Relaxed structures: AuAlS2

A uniaxial stress strained AuAlS2 along [001]. Positive strain is tensile. Indices refer to the conventional cell of the ordered crystal (P2/c). The atoms and the rest of the lattice relaxed, so that the only stress is the imposed one.

AuAlS2 (P2/c), relaxed in N12 (VASP):
{"group": "P2/c", "cell": {"a": 6.917, "b": 3.491, "c": 6.059, "beta": 97.63}, "sites": [["Al", "2f", 0.5, 0.2336, 0.25], ["Au", "2a", 0, 0, 0], ["S", "4g", 0.3139, 0.2474, 0.5515]]}

AuAlS2 (P2/c), relaxed in WC (GPAW):
{"group": "P2/c", "cell": {"a": 6.96, "b": 3.534, "c": 6.089, "beta": 97.18}, "sites": [["Al", "2f", 0.5, 0.2301, 0.25], ["Au", "2a", 0, 0, 0], ["S", "4g", 0.3129, 0.2511, 0.553]]}

AuAlS2 (P2/c), +0.75% uniaxial strain along [001], relaxed in HSE06 (our DFT code):
{"group": "P2/c", "cell": {"a": 6.955, "b": 3.542, "c": 6.197, "beta": 97.71}, "sites": [["Al", "2f", 0.5, 0.2339, 0.25], ["Au", "2a", 0, 0, 0], ["S", "4g", 0.3144, 0.2458, 0.5515]]}

AuAlS2 (P2/c), +0.75% uniaxial strain along [001], relaxed in PBEsol (our DFT code):
{"group": "P2/c", "cell": {"a": 6.915, "b": 3.523, "c": 6.127, "beta": 97.5}, "sites": [["Al", "2f", 0.5, 0.2317, 0.25], ["Au", "2a", 0, 0, 0], ["S", "4g", 0.3121, 0.2496, 0.5517]]}

AuAlS2 (P2/c), +0.75% uniaxial strain along [001], relaxed in r2SCAN (our DFT code):
{"group": "P2/c", "cell": {"a": 6.96, "b": 3.545, "c": 6.179, "beta": 97.54}, "sites": [["Al", "2f", 0.5, 0.2331, 0.25], ["Au", "2a", 0, 0, 0], ["S", "4g", 0.3137, 0.2465, 0.552]]}

AuAlS2 (P2/c), +0.75% uniaxial strain along [001], relaxed in N12 (VASP):
{"group": "P2/c", "cell": {"a": 6.915, "b": 3.484, "c": 6.105, "beta": 97.87}, "sites": [["Al", "2f", 0.5, 0.2341, 0.25], ["Au", "2a", 0, 0, 0], ["S", "4g", 0.3141, 0.2471, 0.5506]]}

AuAlS2 (P2/c), +0.75% uniaxial strain along [001], relaxed in r2SCAN+rVV10 (our DFT code):
{"group": "P2/c", "cell": {"a": 6.948, "b": 3.525, "c": 6.141, "beta": 97.43}, "sites": [["Al", "2f", 0.5, 0.2325, 0.25], ["Au", "2a", 0, 0, 0], ["S", "4g", 0.3131, 0.2486, 0.5522]]}

AuAlS2 (P2/c), +1.5% uniaxial strain along [001], relaxed in HSE06 (our DFT code):
{"group": "P2/c", "cell": {"a": 6.954, "b": 3.535, "c": 6.243, "beta": 97.96}, "sites": [["Al", "2f", 0.5, 0.2346, 0.25], ["Au", "2a", 0, 0, 0], ["S", "4g", 0.3147, 0.2454, 0.5508]]}

AuAlS2 (P2/c), +1.5% uniaxial strain along [001], relaxed in PBEsol (our DFT code):
{"group": "P2/c", "cell": {"a": 6.914, "b": 3.515, "c": 6.173, "beta": 97.74}, "sites": [["Al", "2f", 0.5, 0.2323, 0.25], ["Au", "2a", 0, 0, 0], ["S", "4g", 0.3124, 0.2493, 0.5507]]}

AuAlS2 (P2/c), +1.5% uniaxial strain along [001], relaxed in r2SCAN (our DFT code):
{"group": "P2/c", "cell": {"a": 6.959, "b": 3.538, "c": 6.225, "beta": 97.79}, "sites": [["Al", "2f", 0.5, 0.2338, 0.25], ["Au", "2a", 0, 0, 0], ["S", "4g", 0.314, 0.2461, 0.5513]]}

AuAlS2 (P2/c), +1.5% uniaxial strain along [001], relaxed in N12 (VASP):
{"group": "P2/c", "cell": {"a": 6.913, "b": 3.478, "c": 6.15, "beta": 98.1}, "sites": [["Al", "2f", 0.5, 0.2346, 0.25], ["Au", "2a", 0, 0, 0], ["S", "4g", 0.3144, 0.2468, 0.5498]]}

AuAlS2 (P2/c), +1.5% uniaxial strain along [001], relaxed in r2SCAN+rVV10 (our DFT code):
{"group": "P2/c", "cell": {"a": 6.947, "b": 3.518, "c": 6.187, "beta": 97.68}, "sites": [["Al", "2f", 0.5, 0.2331, 0.25], ["Au", "2a", 0, 0, 0], ["S", "4g", 0.3133, 0.2482, 0.5514]]}

AuAlS2 (P2/c), +2.25% uniaxial strain along [001], relaxed in HSE06 (our DFT code):
{"group": "P2/c", "cell": {"a": 6.954, "b": 3.528, "c": 6.289, "beta": 98.23}, "sites": [["Al", "2f", 0.5, 0.2353, 0.25], ["Au", "2a", 0, 0, 0], ["S", "4g", 0.315, 0.245, 0.5501]]}

AuAlS2 (P2/c), +2.25% uniaxial strain along [001], relaxed in PBEsol (our DFT code):
{"group": "P2/c", "cell": {"a": 6.913, "b": 3.508, "c": 6.219, "beta": 98.0}, "sites": [["Al", "2f", 0.5, 0.2329, 0.25], ["Au", "2a", 0, 0, 0], ["S", "4g", 0.3127, 0.249, 0.5498]]}

AuAlS2 (P2/c), +2.25% uniaxial strain along [001], relaxed in r2SCAN (our DFT code):
{"group": "P2/c", "cell": {"a": 6.959, "b": 3.531, "c": 6.271, "beta": 98.04}, "sites": [["Al", "2f", 0.5, 0.2345, 0.25], ["Au", "2a", 0, 0, 0], ["S", "4g", 0.3142, 0.2457, 0.5507]]}

AuAlS2 (P2/c), +2.25% uniaxial strain along [001], relaxed in N12 (VASP):
{"group": "P2/c", "cell": {"a": 6.911, "b": 3.472, "c": 6.196, "beta": 98.33}, "sites": [["Al", "2f", 0.5, 0.2352, 0.25], ["Au", "2a", 0, 0, 0], ["S", "4g", 0.3147, 0.2465, 0.5491]]}

AuAlS2 (P2/c), +2.25% uniaxial strain along [001], relaxed in WC (GPAW):
{"group": "P2/c", "cell": {"a": 6.957, "b": 3.511, "c": 6.226, "beta": 97.94}, "sites": [["Al", "2f", 0.5, 0.2317, 0.25], ["Au", "2a", 0, 0, 0], ["S", "4g", 0.3138, 0.2502, 0.55]]}

AuAlS2 (P2/c), +2.25% uniaxial strain along [001], relaxed in r2SCAN+rVV10 (our DFT code):
{"group": "P2/c", "cell": {"a": 6.946, "b": 3.511, "c": 6.232, "beta": 97.93}, "sites": [["Al", "2f", 0.5, 0.2337, 0.25], ["Au", "2a", 0, 0, 0], ["S", "4g", 0.3136, 0.2479, 0.5506]]}

AuAlS2 (P2/c), +2.25% uniaxial strain along [001], other dimensions held, relaxed in HSE06 (our DFT code):
{"group": "P2/c", "cell": {"a": 6.958, "b": 3.549, "c": 6.289, "beta": 97.63}, "sites": [["Al", "2f", 0.5, 0.2346, 0.25], ["Au", "2a", 0, 0, 0], ["S", "4g", 0.315, 0.244, 0.5519]]}

AuAlS2 (P2/c), +2.25% uniaxial strain along [001], other dimensions held, relaxed in PBEsol (our DFT code):
{"group": "P2/c", "cell": {"a": 6.92, "b": 3.531, "c": 6.219, "beta": 97.43}, "sites": [["Al", "2f", 0.5, 0.2329, 0.25], ["Au", "2a", 0, 0, 0], ["S", "4g", 0.3127, 0.2475, 0.5518]]}

AuAlS2 (P2/c), +2.25% uniaxial strain along [001], other dimensions held, relaxed in r2SCAN (our DFT code):
{"group": "P2/c", "cell": {"a": 6.964, "b": 3.553, "c": 6.271, "beta": 97.45}, "sites": [["Al", "2f", 0.5, 0.2338, 0.25], ["Au", "2a", 0, 0, 0], ["S", "4g", 0.3142, 0.2446, 0.5524]]}

AuAlS2 (P2/c), +2.25% uniaxial strain along [001], other dimensions held, relaxed in N12 (VASP):
{"group": "P2/c", "cell": {"a": 6.919, "b": 3.491, "c": 6.196, "beta": 97.78}, "sites": [["Al", "2f", 0.5, 0.2351, 0.25], ["Au", "2a", 0, 0, 0], ["S", "4g", 0.3148, 0.2451, 0.551]]}

AuAlS2 (P2/c), +2.25% uniaxial strain along [001], other dimensions held, relaxed in r2SCAN+rVV10 (our DFT code):
{"group": "P2/c", "cell": {"a": 6.952, "b": 3.532, "c": 6.232, "beta": 97.36}, "sites": [["Al", "2f", 0.5, 0.2333, 0.25], ["Au", "2a", 0, 0, 0], ["S", "4g", 0.3136, 0.2467, 0.5524]]}
